Relaxed structures: MnFe3PtNi3

Shear strain was applied to MnFe3PtNi3 between [010] and [001]. The strain is the decrease of the right angle between them, in hundredths of a radian. Indices refer to the conventional cell of the ordered crystal (Cm). Only the atoms relaxed in the strained cells.

MnFe3PtNi3 (Cm), spin-polarized, not the ground state, relaxed in r2SCAN (doubtful):
{"group": "Cm", "cell": {"a": 9.036, "b": 5.238, "c": 4.415, "beta": 109.7}, "sites": [["Fe", "2a", 0.4957, 0, 0.992], ["Fe", "4b", 0.2506, 0.2405, 0.9966], ["Mn", "2a", 0.0033, 0, 0.0136], ["Ni", "2a", 0.2518, 0, 0.5002], ["Ni", "4b", 0.4998, 0.2461, 0.5037], ["Pt", "2a", 0.2486, 0.5, 0.4936]]}

MnFe3PtNi3 (Cm), +1.2% shear strain between [010] and [001], spin-polarized, not the ground state, relaxed in PBEsol:
8
Lattice="-2.5162 1.4435 -4.1224 2.5337 1.4738 -4.1224 -0.0264 -4.4056 -0.0001" pbc="T T T"
Mn -0.009 -1.463 -8.22
Fe 1.201 -2.21 -6.184
Ni 0 -0.011 -6.176
Fe -1.201 2.175 -6.183
Fe 0.008 1.436 -4.154
Ni -1.257 -0.749 -4.122
Ni 1.248 -0.734 -4.122
Pt -0.009 -1.48 -2.063

MnFe3PtNi3 (Cm), +2.4% shear strain between [010] and [001], spin-polarized, not the ground state, relaxed in PBEsol:
8
Lattice="-2.5075 1.4284 -4.1224 2.5425 1.489 -4.1224 -0.0529 -4.4056 -0.0001" pbc="T T T"
Mn -0.017 -1.462 -8.22
Fe 1.188 -2.2 -6.184
Ni 0 -0.011 -6.176
Fe -1.188 2.165 -6.183
Fe 0.017 1.436 -4.154
Ni -1.261 -0.757 -4.122
Ni 1.244 -0.727 -4.122
Pt -0.018 -1.48 -2.063

MnFe3PtNi3 (Cm), +2.4% shear strain between [010] and [001], spin-polarized, not the ground state, relaxed in r2SCAN (doubtful):
8
Lattice="-2.5993 1.4667 -4.2649 2.6356 1.5274 -4.2654 -0.0548 -4.418 0.0365" pbc="T T T"
Mn -0.018 -1.375 -8.466
Ni 0 0.032 -6.364
Fe -1.232 2.205 -6.396
Fe 1.286 2.255 -6.388
Fe 0.018 1.475 -4.303
Ni -1.298 -0.715 -4.25
Ni 1.279 -0.677 -4.249
Pt -0.019 -1.484 -2.127

MnFe3PtNi3 (Cm), +3.6% shear strain between [010] and [001], spin-polarized, not the ground state, relaxed in PBEsol:
8
Lattice="-2.4987 1.4132 -4.1224 2.5512 1.5041 -4.1224 -0.0793 -4.4056 -0.0001" pbc="T T T"
Mn -0.026 -1.462 -8.22
Fe 1.175 -2.189 -6.185
Ni 0 -0.011 -6.176
Fe -1.175 2.155 -6.183
Fe 0.025 1.436 -4.154
Ni -1.266 -0.764 -4.122
Ni 1.239 -0.72 -4.122
Pt -0.027 -1.48 -2.063

MnFe3PtNi3 (Cm), +3.6% shear strain between [010] and [001], spin-polarized, not the ground state, relaxed in r2SCAN (doubtful):
8
Lattice="-2.5902 1.4515 -4.2648 2.6446 1.5426 -4.2656 -0.0822 -4.418 0.0365" pbc="T T T"
Mn -0.027 -1.376 -8.466
Ni 0 0.032 -6.365
Fe -1.218 2.193 -6.397
Fe 1.217 -2.15 -6.35
Ni -1.303 -0.725 -4.25
Fe 0.027 1.475 -4.303
Ni 1.275 -0.668 -4.248
Pt -0.028 -1.483 -2.127
